Relaxed structures: Cu3Co3S4Se2

In Cu3Co3S4Se2, one Co atom in 9 (site 2 of 3) was replaced by Fe or Zn. All runs used one cell of 36 atoms, in which the atoms and the lattice relaxed.

Cu3Co3S4Se2 (P3m1), spin-polarized, relaxed in PBE:
{"group": "P3m1", "cell": {"a": 3.677, "c": 17.319}, "sites": [["Co", "1b", "1/3", "2/3", 0.8683], ["Co", "1c", "2/3", "1/3", 0.1187], ["Co", "1c", "2/3", "1/3", 0.7807], ["Cu", "1b", "1/3", "2/3", 0.2016], ["Cu", "1b", "1/3", "2/3", 0.6087], ["Cu", "1c", "2/3", "1/3", 0.4036], ["S", "1a", 0, 0, 0.0849], ["S", "1a", 0, 0, 0.4445], ["S", "1a", 0, 0, 0.5682], ["S", "1b", "1/3", "2/3", 0.7426], ["Se", "1a", 0, 0, 0.9146], ["Se", "1c", "2/3", "1/3", 0.2637]]}

Zn substituting for Co (site 2 of 3) in Cu3Co3S4Se2 (P3m1), 1 in 9, spin-polarized, relaxed in PBE:
{"group": "P31m", "cell": {"a": 6.426, "c": 17.374}, "sites": [["Co", "1a", 0, 0, 0.7792], ["Co", "2b", "1/3", "2/3", 0.1234], ["Co", "2b", "1/3", "2/3", 0.7799], ["Co", "3c", 0, 0.3318, 0.8665], ["Cu", "1a", 0, 0, 0.4035], ["Cu", "2b", "1/3", "2/3", 0.407], ["Cu", "3c", 0, 0.3334, 0.6076], ["Cu", "3c", 0, 0.3425, 0.208], ["S", "3c", 0, 0.3335, 0.7416], ["S", "3c", 0, 0.6358, 0.0822], ["S", "3c", 0, 0.6669, 0.5688], ["S", "3c", 0, 0.6682, 0.4454], ["Se", "1a", 0, 0, 0.2639], ["Se", "2b", "1/3", "2/3", 0.267], ["Se", "3c", 0, 0.6652, 0.9101], ["Zn", "1a", 0, 0, 0.1081]]}
